Relaxed structures: Ti9ZnIn2

One point defect at a time was put into Ti9ZnIn2: Ti vacancy (site 3 of 4); Zn-on-In antisite; O interstitial. The perfect cell has 24 atoms. Its lattice was held, and the atoms relaxed.

A neutral Ti vacancy (site 3 of 4) in Ti9ZnIn2 (P4/mmm), 24-atom cell, relaxed in r2SCAN:
{"group": "I4mm", "cell": {"a": 5.814, "c": 24.551}, "sites": [["In", "4b", 0, 0.5, 0.1647], ["In", "4b", 0, 0.5, 0.3354], ["Ti", "2a", 0, 0, 0.0017], ["Ti", "2a", 0, 0, 0.1627], ["Ti", "2a", 0, 0, 0.339], ["Ti", "2a", 0, 0, 0.4962], ["Ti", "2a", 0, 0, 0.667], ["Ti", "8c", 0.2412, 0.2412, 0.2495], ["Ti", "8c", 0.2462, 0.2462, 0.5789], ["Ti", "8c", 0.2498, 0.2498, 0.4213], ["Zn", "4b", 0, 0.5, 0.4994]]}

A neutral Ti vacancy (site 3 of 4) in Ti9ZnIn2 (P4/mmm), 24-atom cell, relaxed in PBEsol:
{"group": "I4mm", "cell": {"a": 5.753, "c": 24.297}, "sites": [["In", "4b", 0, 0.5, 0.1646], ["In", "4b", 0, 0.5, 0.3355], ["Ti", "2a", 0, 0, 0.0014], ["Ti", "2a", 0, 0, 0.1629], ["Ti", "2a", 0, 0, 0.3386], ["Ti", "2a", 0, 0, 0.4969], ["Ti", "2a", 0, 0, 0.6667], ["Ti", "8c", 0.2419, 0.2419, 0.2496], ["Ti", "8c", 0.247, 0.247, 0.5788], ["Ti", "8c", 0.2499, 0.2499, 0.4213], ["Zn", "4b", 0, 0.5, 0.4995]]}

A neutral Zn-on-In antisite in Ti9ZnIn2 (P4/mmm), 24-atom cell, relaxed in r2SCAN:
{"group": "I4mm", "cell": {"a": 5.814, "c": 24.551}, "sites": [["In", "2a", 0, 0, 0.1647], ["In", "2a", 0, 0, 0.6664], ["In", "2a", 0, 0, 0.8357], ["Ti", "4b", 0, 0.5, 0.1656], ["Ti", "4b", 0, 0.5, 0.3357], ["Ti", "4b", 0, 0.5, 0.4987], ["Ti", "8c", 0.2428, 0.2428, 0.4188], ["Ti", "8c", 0.2446, 0.2446, 0.252], ["Ti", "8c", 0.249, 0.249, 0.5792], ["Zn", "2a", 0, 0, 0.3353], ["Zn", "2a", 0, 0, 0.4996], ["Zn", "2a", 0, 0, 0.9984]]}

A neutral Zn-on-In antisite in Ti9ZnIn2 (P4/mmm), 24-atom cell, relaxed in PBEsol:
{"group": "I4mm", "cell": {"a": 5.753, "c": 24.297}, "sites": [["In", "2a", 0, 0, 0.1648], ["In", "2a", 0, 0, 0.6663], ["In", "2a", 0, 0, 0.8358], ["Ti", "4b", 0, 0.5, 0.1656], ["Ti", "4b", 0, 0.5, 0.3357], ["Ti", "4b", 0, 0.5, 0.4987], ["Ti", "8c", 0.243, 0.243, 0.4188], ["Ti", "8c", 0.245, 0.245, 0.252], ["Ti", "8c", 0.2494, 0.2494, 0.5791], ["Zn", "2a", 0, 0, 0.3353], ["Zn", "2a", 0, 0, 0.4997], ["Zn", "2a", 0, 0, 0.9983]]}

A neutral O interstitial in Ti9ZnIn2 (P4/mmm), 24-atom cell, relaxed in r2SCAN:
{"group": "I4/mmm", "cell": {"a": 5.814, "c": 24.551}, "sites": [["In", "8g", 0, 0.5, 0.0856], ["O", "2a", 0, 0, 0], ["Ti", "4e", 0, 0, 0.0906], ["Ti", "4e", 0, 0, 0.2458], ["Ti", "4e", 0, 0, 0.4154], ["Ti", "8h", 0.2424, 0.2424, 0.5], ["Ti", "16m", 0.2487, 0.2487, 0.3287], ["Zn", "4d", 0, 0.5, 0.25]]}

A neutral O interstitial in Ti9ZnIn2 (P4/mmm), 24-atom cell, relaxed in PBEsol:
{"group": "I4/mmm", "cell": {"a": 5.753, "c": 24.297}, "sites": [["In", "8g", 0, 0.5, 0.0857], ["O", "2a", 0, 0, 0], ["Ti", "4e", 0, 0, 0.0898], ["Ti", "4e", 0, 0, 0.2466], ["Ti", "4e", 0, 0, 0.4146], ["Ti", "8h", 0.2426, 0.2426, 0.5], ["Ti", "16m", 0.2491, 0.2491, 0.3285], ["Zn", "4d", 0, 0.5, 0.25]]}
